Relaxed structures: TaS2

A uniaxial stress strained TaS2 along [1-100]. Positive strain is tensile. The atoms and the rest of the lattice relaxed, so that the only stress is the imposed one.

TaS2 (R3m), -0.8% uniaxial strain along [1-100], relaxed in r2SCAN+D3(BJ) (VASP):
{"group": "Cm", "cell": {"a": 5.742, "b": 3.349, "c": 12.075, "beta": 99.29}, "sites": [["S", "2a", 0.0435, 0.5, 0.6277], ["S", "2a", 0.2093, 0.5, 0.1284], ["S", "2a", 0.291, 0, 0.8717], ["S", "2a", 0.4554, 0, 0.3683], ["Ta", "2a", 0.0002, 0, 0.0001], ["Ta", "2a", 0.1654, 0, 0.4978]]}

TaS2 (R3m), -0.8% uniaxial strain along [1-100], relaxed in rev-vdW-DF2 (VASP):
{"group": "Cm", "cell": {"a": 5.73, "b": 3.342, "c": 12.016, "beta": 99.31}, "sites": [["S", "2a", 0.0454, 0.5, 0.6341], ["S", "2a", 0.2097, 0.5, 0.1305], ["S", "2a", 0.2897, 0, 0.8686], ["S", "2a", 0.456, 0, 0.3705], ["Ta", "2a", 0.3348, 0.5, 0.5026], ["Ta", "2a", 0.4997, 0.5, 0.9995]]}

TaS2 (R3m), -1.6% uniaxial strain along [1-100], relaxed in r2SCAN+D3(BJ) (VASP):
{"group": "Cm", "cell": {"a": 5.695, "b": 3.357, "c": 12.091, "beta": 99.4}, "sites": [["S", "2a", 0.0455, 0.5, 0.6318], ["S", "2a", 0.2088, 0.5, 0.1284], ["S", "2a", 0.2907, 0, 0.8714], ["S", "2a", 0.4555, 0, 0.3722], ["Ta", "2a", 0.3352, 0.5, 0.5022], ["Ta", "2a", 0.4997, 0.5, 0.9999]]}

TaS2 (R3m), -1.6% uniaxial strain along [1-100], relaxed in rev-vdW-DF2 (VASP):
{"group": "Cm", "cell": {"a": 5.684, "b": 3.35, "c": 12.033, "beta": 99.41}, "sites": [["S", "2a", 0.0463, 0.5, 0.6342], ["S", "2a", 0.2093, 0.5, 0.1307], ["S", "2a", 0.2897, 0, 0.8684], ["S", "2a", 0.455, 0, 0.3704], ["Ta", "2a", 0.3355, 0.5, 0.5026], ["Ta", "2a", 0.4995, 0.5, 0.9995]]}

TaS2 (R3m), -2.4% uniaxial strain along [1-100], relaxed in r2SCAN+D3(BJ) (VASP):
{"group": "Cm", "cell": {"a": 5.649, "b": 3.365, "c": 12.108, "beta": 99.55}, "sites": [["S", "2a", 0.0465, 0.5, 0.6319], ["S", "2a", 0.2087, 0.5, 0.1286], ["S", "2a", 0.2905, 0, 0.8712], ["S", "2a", 0.4542, 0, 0.3721], ["Ta", "2a", 0.3358, 0.5, 0.5022], ["Ta", "2a", 0.4996, 0.5, 0.9999]]}

TaS2 (R3m), -2.4% uniaxial strain along [1-100], relaxed in rev-vdW-DF2 (VASP):
{"group": "Cm", "cell": {"a": 5.638, "b": 3.358, "c": 12.05, "beta": 99.51}, "sites": [["S", "2a", 0.0472, 0.5, 0.6343], ["S", "2a", 0.2089, 0.5, 0.1309], ["S", "2a", 0.2897, 0, 0.8683], ["S", "2a", 0.4539, 0, 0.3702], ["Ta", "2a", 0.3362, 0.5, 0.5026], ["Ta", "2a", 0.4994, 0.5, 0.9995]]}

TaS2 (R3m), -2.4% uniaxial strain along [1-100], other dimensions held, relaxed in r2SCAN+D3(BJ) (VASP):
{"group": "Cm", "cell": {"a": 5.649, "b": 3.342, "c": 12.052, "beta": 98.99}, "sites": [["S", "2a", 0.0425, 0.5, 0.6286], ["S", "2a", 0.2085, 0.5, 0.1296], ["S", "2a", 0.2937, 0, 0.8706], ["S", "2a", 0.4551, 0, 0.3675], ["Ta", "2a", 0.0011, 0, 0.0001], ["Ta", "2a", 0.1638, 0, 0.4978]]}

TaS2 (R3m), -2.4% uniaxial strain along [1-100], other dimensions held, relaxed in rev-vdW-DF2 (VASP):
{"group": "Cm", "cell": {"a": 5.638, "b": 3.335, "c": 11.993, "beta": 99.02}, "sites": [["S", "2a", 0.0433, 0.5, 0.6304], ["S", "2a", 0.2092, 0.5, 0.1325], ["S", "2a", 0.2929, 0, 0.8683], ["S", "2a", 0.4545, 0, 0.365], ["Ta", "2a", 0.001, 0, 0.0005], ["Ta", "2a", 0.1637, 0, 0.4974]]}
